Relaxed structures: InSb

A uniaxial stress strained InSb along [001]. Positive strain is tensile. The atoms and the rest of the lattice relaxed, so that the only stress is the imposed one.

InSb (F-43m), -2% uniaxial strain along [001], relaxed in PBE (GPAW):
{"group": "I-4m2", "cell": {"a": 4.706, "c": 6.477}, "sites": [["In", "2a", 0, 0, 0], ["Sb", "2c", 0, 0.5, 0.25]]}

InSb (F-43m), -1% uniaxial strain along [001], relaxed in PBE (GPAW):
{"group": "I-4m2", "cell": {"a": 4.69, "c": 6.543}, "sites": [["In", "2a", 0, 0, 0], ["Sb", "2c", 0, 0.5, 0.25]]}

InSb (F-43m), +1% uniaxial strain along [001], relaxed in PBE (GPAW):
{"group": "I-4m2", "cell": {"a": 4.657, "c": 6.675}, "sites": [["In", "2a", 0, 0, 0], ["Sb", "2c", 0, 0.5, 0.25]]}

InSb (F-43m), +2% uniaxial strain along [001], relaxed in PBE (GPAW):
{"group": "I-4m2", "cell": {"a": 4.642, "c": 6.741}, "sites": [["In", "2a", 0, 0, 0], ["Sb", "2c", 0, 0.5, 0.25]]}

InSb (F-43m), +2% uniaxial strain along [001], other dimensions held, relaxed in PBE (GPAW):
{"group": "I-4m2", "cell": {"a": 4.673, "c": 6.741}, "sites": [["In", "2a", 0, 0, 0], ["Sb", "2c", 0, 0.5, 0.25]]}
